Relaxed structures: GaBN2

In GaBN2, every Ga atom was replaced by Al or In. Each began in the structure of GaBN2, and the atoms and the lattice relaxed within its symmetry.

InBN2 (R3m), held on the lattice of GaBN2, relaxed in PBEsol (VASP):
{"group": "R3m", "cell": {"a": 2.881, "c": 14.287}, "sites": [["B", "3a", 0, 0, 0.9968], ["In", "3a", 0, 0, 0.4952], ["N", "3a", 0, 0, 0.3581], ["N", "3a", 0, 0, 0.8998]]}

InBN2 (R3m), held on the lattice of GaBN2, relaxed in SCAN (VASP):
{"group": "R3m", "cell": {"a": 2.889, "c": 14.274}, "sites": [["B", "3a", 0, 0, 0.9961], ["In", "3a", 0, 0, 0.4956], ["N", "3a", 0, 0, 0.3585], ["N", "3a", 0, 0, 0.8997]]}
